Crystal record: YTiFe11C (Imm2)

The starting structure is Materials Project mp-1216000.

VASP relaxed the atoms and the lattice in PBE, with PBE PAW potentials (C, Ti_pv, Fe_pv, Y_sv), a 520 eV cutoff, Gaussian smearing of 0.1 eV and 6×6×6 k-points along the computed cell's own vectors. The spins are collinear and spin–orbit coupling is left out, so no moment has an orbital part. An atom's moment is the part within a sphere round it, so the atoms' moments needn't add up to the cell's. In a test, such moments on V to Ni lay typically 0.2 to 0.4 μB from measured ordered moments. In a test, a search of spin orders like the one below ended with antiparallel spins for three in four known antiferromagnets, and with parallel ones for seven in eight ferromagnets.

Computing times, on virtual CPUs of a shared Intel Xeon server
Method | k-points | Work | Runs | Total CPU time
PBE (VASP) | 6×6×6 | 1 cell of 14 atoms, relaxed | 5 | 43 h
A total includes any relaxation, mostly from another method's geometry, and further runs for band edges, spin states, other properties or references, whose cells and meshes can differ.

The PBE formation energy is against the pure elements, each relaxed by the same method, and has no fitted corrections. In a test on known compounds, such values lay typically 0.05 eV per atom from measured enthalpies, and over 0.18 in one case of ten. It doesn't show whether the crystal is stable against other compounds.

Property | Method and value
Net spin moment of the 14-atom cell | PBE gives 21.44 μB
Formation energy | PBE gives −0.096 eV/atom
Volume | PBE gives 12.47 Å³ per atom

In PBE the state given has antiparallel spins that don't cancel, and no gap or one of under 0.1 eV. Its spins started with sizes of 3 μB on Fe. The crystal was first relaxed from a start with parallel spins, and two other patterns of signs were then tried at that geometry. The first state is the one given. The nearest other had antiparallel spins that cancel, and lay 123 meV per atom of Fe above it. An order that wasn't tried may lie lower. The relaxation kept the symmetry of the atoms and their starting spins. Any distortions of under 0.02 Å were then averaged out.

The crystal is orthorhombic, Imm2 (No. 44), with a = 4.821 Å, b = 8.537 Å, c = 8.479 Å. These and the sites are of the conventional cell, and the computed one has 14 atoms.

Element | Site | Position | Spin moment in PBE (μB)
C | 2b | 0, 1/2, 0.4982 | −0.12
Ti | 2a | 0, 0, 0.3670 | −0.85
Fe | 2b | 0, 1/2, 0.2751 | 1.80
Fe | 2b | 1/2, 0, 0.2224 | 1.76
Fe | 4d | 0, 0.2800, 0.5023 | 1.78
Fe | 8e | 0.2504, 0.2514, 0.2492 | 2.23
Fe | 2a | 0, 0, 0.6433 | 2.26
Fe | 4d | 0, 0.3587, 0.0001 | 2.56
Y | 2a | 0, 0, 0.9924 | −0.32